Relaxed structures: AuZnGa

Films of AuZnGa with (10-10) faces were cut to different thicknesses. Each has the bulk's composition, and bare surfaces. Indices refer to the conventional cell of the ordered crystal (P-62m). The in-plane lattice was held at the bulk's, and all atoms relaxed.

AuZnGa (P-62m), relaxed in PBEsol:
{"group": "P-62m", "cell": {"a": 7.205, "c": 3.285}, "sites": [["Au", "1b", 0, 0, 0.5], ["Au", "2c", "1/3", "2/3", 0], ["Ga", "3f", 0, 0.713, 0], ["Zn", "3g", 0, 0.375, 0.5]]}

The (10-10) surface of AuZnGa (P-62m), 6.3 Å film, relaxed in r2SCAN:
9
Lattice="7.2187 0 0 0 3.3388 0 0 0 17.6981" pbc="T T F"
Zn 2.087 0 6.571
Ga 4.654 1.669 6.816
Au 0.028 1.669 6.903
Au 3.721 0 8.849
Zn 6.293 0 8.849
Ga 1.715 1.669 8.849
Au 0.028 1.669 10.795
Ga 4.654 1.669 10.882
Zn 2.087 0 11.128

The (10-10) surface of AuZnGa (P-62m), 6.3 Å film, relaxed in PBEsol:
9
Lattice="7.2051 0 0 0 3.2855 0 0 0 17.6981" pbc="T T F"
Zn 2.105 0 6.556
Ga 4.634 1.642 6.801
Au 0.021 1.643 6.879
Au 3.718 0 8.849
Zn 6.296 0 8.849
Ga 1.685 1.643 8.849
Au 0.021 1.643 10.819
Ga 4.634 1.642 10.897
Zn 2.105 0 11.142

The (10-10) surface of AuZnGa (P-62m), 12.5 Å film, relaxed in r2SCAN:
18
Lattice="7.2187 0 0 0 3.3388 0 0 0 23.9708" pbc="T T F"
Zn 2.111 0 6.599
Ga 4.528 1.669 6.693
Au 7.183 1.669 6.916
Zn 6.292 0 8.81
Au 3.662 0 8.862
Ga 1.626 1.669 8.882
Ga 4.705 1.669 10.604
Au 0.06 1.669 10.958
Zn 2.316 0 11.25
Zn 5.925 0 12.72
Au 3.67 1.669 13.013
Ga 1.095 1.669 13.367
Au 0.053 0 15.109
Ga 5.235 1.669 15.089
Zn 2.683 0 15.161
Au 3.574 1.669 17.055
Ga 0.918 1.669 17.278
Zn 5.721 0 17.372

The (10-10) surface of AuZnGa (P-62m), 12.5 Å film, relaxed in PBEsol:
18
Lattice="7.2051 0 0 0 3.2855 0 0 0 23.9708" pbc="T T F"
Zn 2.089 0 6.592
Ga 4.556 1.643 6.72
Au 7.179 1.643 6.911
Au 3.664 0 8.816
Zn 6.304 0 8.843
Ga 1.611 1.643 8.9
Ga 4.675 1.643 10.591
Au 0.041 1.643 10.976
Zn 2.302 0 11.233
Zn 5.905 0 12.738
Au 3.644 1.643 12.995
Ga 1.073 1.643 13.379
Zn 2.702 0 15.128
Ga 5.214 1.643 15.071
Au 0.062 0 15.155
Au 3.577 1.643 17.06
Ga 0.953 1.643 17.251
Zn 5.692 0 17.379

The (10-10) surface of AuZnGa (P-62m), 18.8 Å film, relaxed in r2SCAN:
27
Lattice="7.2187 0 0 0 3.3388 0 0 0 30.2435" pbc="T T F"
Zn 2.075 0 6.586
Ga 4.503 1.669 6.714
Au 7.167 1.669 6.917
Zn 6.245 0 8.798
Au 3.617 0 8.856
Ga 1.579 1.669 8.905
Ga 4.662 1.669 10.607
Au 0.01 1.669 10.96
Zn 2.309 0 11.255
Zn 5.916 0 12.784
Au 3.682 1.669 13.034
Ga 1.089 1.669 13.318
Au 0.096 0 15.122
Zn 2.802 0 15.122
Ga 5.237 1.669 15.122
Ga 1.089 1.669 16.925
Au 3.682 1.669 17.21
Zn 5.916 0 17.46
Zn 2.309 0 18.988
Au 0.01 1.669 19.284
Ga 4.662 1.669 19.637
Ga 1.579 1.669 21.338
Au 3.617 0 21.387
Zn 6.245 0 21.446
Au 7.167 1.669 23.326
Ga 4.503 1.669 23.529
Zn 2.075 0 23.658

The (10-10) surface of AuZnGa (P-62m), 18.8 Å film, relaxed in PBEsol:
27
Lattice="7.2051 0 0 0 3.2855 0 0 0 30.2435" pbc="T T F"
Zn 2.071 0 6.569
Ga 4.525 1.643 6.719
Au 7.161 1.643 6.901
Au 3.625 0 8.824
Zn 6.261 0 8.819
Ga 1.573 1.643 8.902
Ga 4.643 1.643 10.604
Au 0.005 1.643 10.963
Zn 2.295 0 11.241
Zn 5.894 0 12.777
Au 3.664 1.643 13.029
Ga 1.079 1.643 13.321
Au 0.078 0 15.122
Zn 2.788 0 15.122
Ga 5.209 1.643 15.122
Ga 1.079 1.643 16.922
Au 3.664 1.643 17.215
Zn 5.894 0 17.467
Zn 2.295 0 19.002
Au 0.005 1.643 19.28
Ga 4.643 1.643 19.639
Ga 1.573 1.643 21.341
Au 3.625 0 21.419
Zn 6.261 0 21.425
Au 7.161 1.643 23.342
Ga 4.525 1.643 23.524
Zn 2.071 0 23.674
